Relaxed structures: TaNbW2

In TaNbW2, every Nb atom was replaced by Ti or Mo. Each began in the structure of TaNbW2, and the atoms and the lattice relaxed within its symmetry.

TaNbW2 (Fm-3m), relaxed in optB88-vdW (VASP):
{"group": "Fm-3m", "cell": {"a": 6.475}, "sites": [["Nb", "4b", 0, 0, 0.5], ["Ta", "4a", 0, 0, 0], ["W", "8c", 0.25, 0.25, 0.25]]}

TaNbW2 (Fm-3m), relaxed in mBEEF (VASP):
{"group": "Fm-3m", "cell": {"a": 6.382}, "sites": [["Nb", "4b", 0, 0, 0.5], ["Ta", "4a", 0, 0, 0], ["W", "8c", 0.25, 0.25, 0.25]]}

TaNbW2 (Fm-3m), relaxed in rSCAN (GPAW):
{"group": "Fm-3m", "cell": {"a": 6.45}, "sites": [["Nb", "4b", 0, 0, 0.5], ["Ta", "4a", 0, 0, 0], ["W", "8c", 0.25, 0.25, 0.25]]}

TaNbW2 (Fm-3m), relaxed in HISS (our DFT code):
{"group": "Fm-3m", "cell": {"a": 6.428}, "sites": [["Nb", "4b", 0, 0, 0.5], ["Ta", "4a", 0, 0, 0], ["W", "8c", 0.25, 0.25, 0.25]]}

TaTiW2 (Fm-3m), relaxed in optB88-vdW (VASP):
{"group": "Fm-3m", "cell": {"a": 6.417}, "sites": [["Ta", "4a", 0, 0, 0], ["Ti", "4b", 0, 0, 0.5], ["W", "8c", 0.25, 0.25, 0.25]]}

TaTiW2 (Fm-3m), relaxed in mBEEF (VASP):
{"group": "Fm-3m", "cell": {"a": 6.33}, "sites": [["Ta", "4a", 0, 0, 0], ["Ti", "4b", 0, 0, 0.5], ["W", "8c", 0.25, 0.25, 0.25]]}

TaTiW2 (Fm-3m), relaxed in rSCAN (GPAW):
{"group": "Fm-3m", "cell": {"a": 6.395}, "sites": [["Ta", "4a", 0, 0, 0], ["Ti", "4b", 0, 0, 0.5], ["W", "8c", 0.25, 0.25, 0.25]]}

TaTiW2 (Fm-3m), relaxed in HISS (our DFT code):
{"group": "Fm-3m", "cell": {"a": 6.382}, "sites": [["Ta", "4a", 0, 0, 0], ["Ti", "4b", 0, 0, 0.5], ["W", "8c", 0.25, 0.25, 0.25]]}

TaMoW2 (Fm-3m), relaxed in optB88-vdW (VASP):
{"group": "Fm-3m", "cell": {"a": 6.412}, "sites": [["Mo", "4b", 0, 0, 0.5], ["Ta", "4a", 0, 0, 0], ["W", "8c", 0.25, 0.25, 0.25]]}

TaMoW2 (Fm-3m), relaxed in mBEEF (VASP):
{"group": "Fm-3m", "cell": {"a": 6.32}, "sites": [["Mo", "4b", 0, 0, 0.5], ["Ta", "4a", 0, 0, 0], ["W", "8c", 0.25, 0.25, 0.25]]}

TaMoW2 (Fm-3m), relaxed in rSCAN (GPAW):
{"group": "Fm-3m", "cell": {"a": 6.381}, "sites": [["Mo", "4b", 0, 0, 0.5], ["Ta", "4a", 0, 0, 0], ["W", "8c", 0.25, 0.25, 0.25]]}

TaMoW2 (Fm-3m), relaxed in HISS (our DFT code):
{"group": "Fm-3m", "cell": {"a": 6.358}, "sites": [["Mo", "4b", 0, 0, 0.5], ["Ta", "4a", 0, 0, 0], ["W", "8c", 0.25, 0.25, 0.25]]}

TaMoW2 (Fm-3m), held on the lattice of TaNbW2, relaxed in optB88-vdW (VASP):
{"group": "Fm-3m", "cell": {"a": 6.475}, "sites": [["Mo", "4b", 0, 0, 0.5], ["Ta", "4a", 0, 0, 0], ["W", "8c", 0.25, 0.25, 0.25]]}

TaMoW2 (Fm-3m), held on the lattice of TaNbW2, relaxed in mBEEF (VASP):
{"group": "Fm-3m", "cell": {"a": 6.382}, "sites": [["Mo", "4b", 0, 0, 0.5], ["Ta", "4a", 0, 0, 0], ["W", "8c", 0.25, 0.25, 0.25]]}

TaMoW2 (Fm-3m), held on the lattice of TaNbW2, relaxed in rSCAN (GPAW):
{"group": "Fm-3m", "cell": {"a": 6.45}, "sites": [["Mo", "4b", 0, 0, 0.5], ["Ta", "4a", 0, 0, 0], ["W", "8c", 0.25, 0.25, 0.25]]}

TaMoW2 (Fm-3m), held on the lattice of TaNbW2, relaxed in HISS (our DFT code):
{"group": "Fm-3m", "cell": {"a": 6.428}, "sites": [["Mo", "4b", 0, 0, 0.5], ["Ta", "4a", 0, 0, 0], ["W", "8c", 0.25, 0.25, 0.25]]}

TaMoW2 (Fm-3m), held on the lattice of TaNbW2, relaxed in HSE06 (our DFT code):
{"group": "Fm-3m", "cell": {"a": 6.436}, "sites": [["Mo", "4b", 0, 0, 0.5], ["Ta", "4a", 0, 0, 0], ["W", "8c", 0.25, 0.25, 0.25]]}
